Relaxed structures: Se

The amount of Bi in Se was varied, by putting it in place of one Se atom in cells of 27, 18 and 9 atoms. In each cell the atoms and the lattice relaxed.

Se (P3221), relaxed in r2SCAN+D3(BJ):
{"group": "P3_221", "cell": {"a": 4.325, "c": 5.021}, "sites": [["Se", "3a", 0, 0.2264, "1/3"]]}

Bi substituting for Se in Se (P3221), 3.7% Bi, spin-polarized, relaxed in r2SCAN+D3(BJ):
27
Lattice="-0.035 -7.4971 -5.1259 6.4021 3.6963 -5.0158 6.5102 -3.7182 5.1259" pbc="T T T"
Bi 5.758 -2.71 -8.445
Se 7.425 -3.838 -6.586
Se 10.285 -4.613 -5.057
Se 5.839 -4.566 -4.988
Se 3.715 -0.952 -5.006
Se 8.034 -0.899 -4.938
Se 1.389 -4.81 -4.82
Se 3.777 -6.677 -3.363
Se 8.246 -6.665 -3.44
Se 3.817 0.823 -3.386
Se 1.573 -3.041 -3.309
Se 10.269 -2.965 -3.319
Se 5.91 -2.909 -3.286
Se 8.065 0.853 -3.319
Se 9.87 -7.39 -1.929
Se 5.366 -7.476 -1.743
Se 7.422 -3.771 -1.662
Se 5.25 0.033 -1.657
Se 9.598 0.004 -1.701
Se 3.083 -3.797 -1.626
Se 11.689 -3.802 -1.582
Se 12.447 -0.939 -0.053
Se 5.989 -4.599 0.039
Se 8.18 -0.854 0.003
Se 3.78 -0.816 0.034
Se 5.998 -2.859 1.663
Se 7.468 -3.625 3.365

Bi substituting for Se in Se (P3221), 3.7% Bi, spin-polarized, relaxed in PBE+D3(BJ):
27
Lattice="-0.0567 -7.1165 -5.2061 6.1062 3.5254 -5.0897 6.1915 -3.5091 5.2061" pbc="T T T"
Bi 5.463 -2.54 -8.573
Se 7.171 -3.643 -6.714
Se 5.54 -4.415 -5.097
Se 9.726 -4.383 -5.113
Se 3.501 -0.958 -5.106
Se 7.641 -0.901 -5.049
Se 1.361 -4.533 -4.95
Se 7.713 -6.235 -3.48
Se 3.548 -6.246 -3.416
Se 1.489 -2.744 -3.371
Se 5.599 -2.697 -3.373
Se 9.702 -2.667 -3.367
Se 3.581 0.857 -3.435
Se 7.655 0.88 -3.367
Se 9.326 -7.018 -1.901
Se 5.16 -7.084 -1.745
Se 3.037 -3.562 -1.662
Se 7.134 -3.551 -1.686
Se 5.07 0.033 -1.687
Se 9.204 0.002 -1.685
Se 11.177 -3.546 -1.622
Se 5.646 -4.41 0.041
Se 11.813 -0.962 -0.02
Se 7.704 -0.868 0.017
Se 3.574 -0.83 0.043
Se 5.674 -2.654 1.728
Se 7.192 -3.462 3.452

Bi substituting for Se in Se (P3221), 5.56% Bi, relaxed in r2SCAN+D3(BJ):
18
Lattice="-0.0967 7.444 0.0681 -6.3016 -3.6382 -0.1362 0.1761 0.1017 10.2574" pbc="T T T"
Se -2.717 2.965 -0.015
Se -4.86 -0.875 0.051
Se -4.667 0.875 1.641
Bi -0.618 1.139 1.71
Se -2.646 4.651 1.71
Se -3.055 0.167 3.232
Se -5.304 3.822 3.437
Se -1.15 3.87 3.434
Se -4.598 -0.858 5.128
Se -2.525 2.924 5.158
Se -0.526 6.71 5.235
Se -4.507 0.801 6.77
Se -0.403 0.969 6.838
Se -2.511 4.621 6.838
Se -3.025 0.05 8.413
Se -5.313 3.946 8.442
Se -1.035 3.784 8.518
Se -0.423 6.64 10.24

Bi substituting for Se in Se (P3221), 5.56% Bi, relaxed in PBE+D3(BJ):
18
Lattice="-0.0336 7.0726 0.0563 -6.0746 -3.5072 -0.1126 0.1394 0.0805 10.358" pbc="T T T"
Se -4.649 -0.889 0.032
Se -4.546 0.913 1.67
Bi -0.611 1.113 1.726
Se -2.565 4.496 1.726
Se -2.934 0.102 3.308
Se -4.98 3.574 3.501
Se -1.001 3.684 3.487
Se -4.527 -0.949 5.224
Se -2.43 2.663 5.204
Se -0.489 6.259 5.256
Se -4.398 0.818 6.849
Se -0.434 0.966 6.905
Se -2.422 4.41 6.905
Se -2.803 0.046 8.474
Se -0.906 3.543 8.606
Se -4.99 3.661 8.555
Se -2.504 2.817 10.324
Se -0.419 6.207 10.31

Bi substituting for Se in Se (P3221), 11.1% Bi, relaxed in r2SCAN+D3(BJ):
9
Lattice="4.3001 0.0351 5.3321 -2.0433 3.8041 5.2732 -1.9557 -3.5828 5.161" pbc="T T T"
Bi -0.604 1.146 1.746
Se 1.13 0.031 3.578
Se -0.419 -0.704 5.294
Se -0.276 0.914 7.029
Se 1.439 0.146 8.473
Se -3.154 0.213 8.736
Se -0.362 -0.708 10.625
Se 1.787 2.857 10.606
Se -0.378 0.933 12.252

Bi substituting for Se in Se (P3221), 11.1% Bi, relaxed in PBE+D3(BJ):
9
Lattice="4.2085 0.0825 5.3421 -1.9616 3.6124 5.2874 -1.9235 -3.3856 5.1451" pbc="T T T"
Bi -0.558 1.097 1.781
Se 1.266 0.012 3.56
Se -0.446 -0.724 5.28
Se -0.348 1.021 7.001
Se 1.326 0.139 8.559
Se -2.956 0.244 8.733
Se -0.386 -0.672 10.592
Se 1.804 2.67 10.619
Se -0.371 1.062 12.259
